Relaxed structures: In5P4Sb

The outermost plane of P on both faces of a (010) film of In5P4Sb was replaced by N or As. The film has 10 atoms in its cell. They relaxed, at the in-plane lattice that an earlier step gave it.

A (010) film of In5P4Sb, about 11 Å thick ({110} on the underlying cubic axes), relaxed in PBEsol (GPAW):
10
Lattice="5.9942 0 0 0 4.2438 0 0 0 21.6861" pbc="T T F"
P 4.476 2.122 6.328
In 5.63 0 7.085
In 3.059 2.122 8.448
P 1.631 0 8.64
In 0.328 0 10.843
Sb 4.547 2.122 10.843
P 1.631 0 13.047
In 3.059 2.122 13.238
In 5.63 0 14.601
P 4.476 2.122 15.358

A (010) film of In5P4Sb, about 11 Å thick ({110} on the underlying cubic axes), relaxed in r2SCAN (VASP):
10
Lattice="5.9942 0 0 0 4.2438 0 0 0 21.6861" pbc="T T F"
P 4.473 2.122 6.288
In 5.643 0 7.018
In 3.059 2.122 8.421
P 1.621 0 8.614
In 0.334 0 10.843
Sb 4.54 2.122 10.843
P 1.621 0 13.072
In 3.059 2.122 13.266
In 5.643 0 14.668
P 4.473 2.122 15.398

A (010) film of In5P4Sb, about 11 Å thick ({110} on the underlying cubic axes), with N for the outermost P, relaxed in PBEsol (GPAW):
10
Lattice="5.9942 0 0 0 4.2438 0 0 0 22.0532" pbc="T T F"
N 4.702 2.122 7.237
In 5.39 0 7.404
In 3.064 2.122 8.589
P 1.619 0 8.749
In 0.383 0 11.027
Sb 4.535 2.122 11.027
P 1.619 0 13.305
In 3.064 2.122 13.464
In 5.39 0 14.649
N 4.702 2.122 14.816

A (010) film of In5P4Sb, about 11 Å thick ({110} on the underlying cubic axes), with N for the outermost P, relaxed in r2SCAN (VASP):
10
Lattice="5.9942 0 0 0 4.2438 0 0 0 22.0532" pbc="T T F"
N 4.696 2.122 7.189
In 5.401 0 7.341
In 3.066 2.122 8.566
P 1.613 0 8.723
In 0.383 0 11.027
Sb 4.531 2.122 11.027
P 1.613 0 13.33
In 3.066 2.122 13.487
In 5.401 0 14.713
N 4.696 2.122 14.864

A (010) film of In5P4Sb, about 11 Å thick ({110} on the underlying cubic axes), with As for the outermost P, relaxed in PBEsol (GPAW):
10
Lattice="5.9942 0 0 0 4.2438 0 0 0 22.0532" pbc="T T F"
As 4.437 2.122 6.372
In 5.673 0 7.238
In 3.06 2.122 8.63
P 1.632 0 8.835
In 0.319 0 11.027
Sb 4.544 2.122 11.027
P 1.632 0 13.218
In 3.06 2.122 13.423
In 5.673 0 14.815
As 4.437 2.122 15.682

A (010) film of In5P4Sb, about 11 Å thick ({110} on the underlying cubic axes), with As for the outermost P, relaxed in r2SCAN (VASP):
10
Lattice="5.9942 0 0 0 4.2438 0 0 0 22.0532" pbc="T T F"
As 4.434 2.122 6.33
In 5.686 0 7.173
In 3.061 2.122 8.603
P 1.621 0 8.81
In 0.325 0 11.027
Sb 4.537 2.122 11.027
P 1.621 0 13.243
In 3.061 2.122 13.45
In 5.686 0 14.88
As 4.434 2.122 15.724
